Relaxed structures: TiNb4C4

In TiNb4C4, a fraction x of the Nb atoms was replaced by Ta. Every composition used one cell of 9 atoms with 4 of these sites, and the atoms and the lattice relaxed.

TiTaNb3C4 (Cm), relaxed in PBEsol:
{"group": "Cm", "cell": {"a": 9.848, "b": 4.437, "c": 6.958, "beta": 134.94}, "sites": [["C", "2a", 0.0975, 0, 0.3947], ["C", "2a", 0.2039, 0.5, 0.8012], ["C", "2a", 0.2946, 0, 0.1964], ["C", "2a", 0.4043, 0.5, 0.6086], ["Nb", "2a", 0.1122, 0.5, 0.4242], ["Nb", "2a", 0.3129, 0.5, 0.201], ["Nb", "2a", 0.3871, 0, 0.574], ["Ta", "2a", 0.1876, 0, 0.7996], ["Ti", "2a", 0.4998, 0.5, 0.0004]]}

TiTa2Nb2C4 (Cm), relaxed in PBEsol:
{"group": "Cm", "cell": {"a": 9.842, "b": 4.432, "c": 6.959, "beta": 134.99}, "sites": [["C", "2a", 0.0988, 0, 0.8025], ["C", "2a", 0.2023, 0.5, 0.6046], ["C", "2a", 0.2948, 0, 0.3917], ["C", "2a", 0.4041, 0.5, 0.2003], ["Nb", "2a", 0.1117, 0.5, 0.7999], ["Nb", "2a", 0.313, 0.5, 0.4254], ["Ta", "2a", 0.1886, 0, 0.5767], ["Ta", "2a", 0.3875, 0, 0.2], ["Ti", "2a", 0.4992, 0.5, 0.9988]]}

TiTa3NbC4 (Cm), relaxed in PBEsol:
{"group": "Cm", "cell": {"a": 9.836, "b": 4.427, "c": 6.949, "beta": 134.95}, "sites": [["C", "2a", 0.0964, 0, 0.3942], ["C", "2a", 0.2046, 0.5, 0.8017], ["C", "2a", 0.2968, 0, 0.1978], ["C", "2a", 0.4026, 0.5, 0.6062], ["Nb", "2a", 0.3877, 0, 0.5758], ["Ta", "2a", 0.1125, 0.5, 0.424], ["Ta", "2a", 0.1874, 0, 0.7994], ["Ta", "2a", 0.3113, 0.5, 0.2], ["Ti", "2a", 0.0006, 0, 0.0008]]}

TiTa4C4 (I4/m), relaxed in PBEsol:
{"group": "I4/m", "cell": {"a": 6.951, "c": 4.423}, "sites": [["C", "8h", 0.0976, 0.703, 0], ["Ta", "8h", 0.1119, 0.6885, 0.5], ["Ti", "2a", 0, 0, 0]]}
